Relaxed structures: BaGaSb

In BaGaSb, every Sb atom was replaced by As or Bi. Each began in the structure of BaGaSb, and the atoms and the lattice relaxed within its symmetry.

BaGaSb (P3m1), relaxed in PBEsol (VASP):
{"group": "P3m1", "cell": {"a": 4.556, "c": 5.17}, "sites": [["Ba", "1a", 0, 0, 0.0031], ["Ga", "1b", "1/3", "2/3", 0.3634], ["Sb", "1c", "2/3", "1/3", 0.5604]]}

BaGaSb (P3m1), relaxed in LDA (GPAW):
{"group": "P3m1", "cell": {"a": 4.511, "c": 5.119}, "sites": [["Ba", "1a", 0, 0, 0.0037], ["Ga", "1b", "1/3", "2/3", 0.3636], ["Sb", "1c", "2/3", "1/3", 0.5595]]}

BaGaSb (P3m1), relaxed in MS2 (GPAW):
{"group": "P3m1", "cell": {"a": 4.57, "c": 5.253}, "sites": [["Ba", "1a", 0, 0, 0.0031], ["Ga", "1b", "1/3", "2/3", 0.3673], ["Sb", "1c", "2/3", "1/3", 0.5564]]}

BaGaAs (P3m1), relaxed in PBEsol (VASP):
{"group": "P3m1", "cell": {"a": 4.327, "c": 5.095}, "sites": [["As", "1c", "2/3", "1/3", 0.5614], ["Ba", "1a", 0, 0, 0.9831], ["Ga", "1b", "1/3", "2/3", 0.3823]]}

BaGaAs (P3m1), relaxed in LDA (GPAW):
{"group": "P3m1", "cell": {"a": 4.3, "c": 5.031}, "sites": [["As", "1c", "2/3", "1/3", 0.5599], ["Ba", "1a", 0, 0, 0.9848], ["Ga", "1b", "1/3", "2/3", 0.3821]]}

BaGaAs (P3m1), relaxed in MS2 (GPAW):
{"group": "P3m1", "cell": {"a": 4.361, "c": 5.156}, "sites": [["As", "1c", "2/3", "1/3", 0.5583], ["Ba", "1a", 0, 0, 0.9841], ["Ga", "1b", "1/3", "2/3", 0.3844]]}

BaGaBi (P3m1), relaxed in LDA (GPAW):
{"group": "P3m1", "cell": {"a": 4.619, "c": 5.124}, "sites": [["Ba", "1a", 0, 0, 0.0073], ["Bi", "1c", "2/3", "1/3", 0.5643], ["Ga", "1b", "1/3", "2/3", 0.3552]]}

BaGaBi (P3m1), relaxed in MS2 (GPAW):
{"group": "P3m1", "cell": {"a": 4.683, "c": 5.251}, "sites": [["Ba", "1a", 0, 0, 0.0059], ["Bi", "1c", "2/3", "1/3", 0.5607], ["Ga", "1b", "1/3", "2/3", 0.3602]]}

BaGaAs (P3m1), held on the lattice of BaGaSb, relaxed in r2SCAN (VASP):
{"group": "P3m1", "cell": {"a": 4.583, "c": 5.345}, "sites": [["As", "1c", "2/3", "1/3", 0.5693], ["Ba", "1a", 0, 0, 0.9719], ["Ga", "1b", "1/3", "2/3", 0.3857]]}

BaGaAs (P3m1), held on the lattice of BaGaSb, relaxed in PBEsol (VASP):
{"group": "P3m1", "cell": {"a": 4.556, "c": 5.17}, "sites": [["As", "1c", "2/3", "1/3", 0.5646], ["Ba", "1a", 0, 0, 0.977], ["Ga", "1b", "1/3", "2/3", 0.3852]]}

BaGaAs (P3m1), held on the lattice of BaGaSb, relaxed in LDA (GPAW):
{"group": "P3m1", "cell": {"a": 4.511, "c": 5.118}, "sites": [["As", "1c", "2/3", "1/3", 0.5628], ["Ba", "1a", 0, 0, 0.9796], ["Ga", "1b", "1/3", "2/3", 0.3844]]}

BaGaAs (P3m1), held on the lattice of BaGaSb, relaxed in MS2 (GPAW):
{"group": "P3m1", "cell": {"a": 4.57, "c": 5.252}, "sites": [["As", "1c", "2/3", "1/3", 0.561], ["Ba", "1a", 0, 0, 0.9781], ["Ga", "1b", "1/3", "2/3", 0.3877]]}
